Relaxed structures: SnO2

In SnO2, every Sn atom was replaced by Ti or Zr. Each began in the structure of SnO2, and the atoms and the lattice relaxed within its symmetry.

SnO2 (Pbcn), relaxed in PBE (SIESTA):
{"group": "Pbcn", "cell": {"a": 4.876, "b": 5.836, "c": 5.34}, "sites": [["O", "8d", 0.2331, 0.401, 0.5736], ["Sn", "4c", 0, 0.3272, 0.25]]}

TiO2 (Pbcn), held on the lattice of SnO2, relaxed in PBE (SIESTA):
{"group": "Pbcn", "cell": {"a": 4.876, "b": 5.836, "c": 5.34}, "sites": [["O", "8d", 0.2336, 0.3652, 0.5831], ["Ti", "4c", 0, 0.3065, 0.25]]}
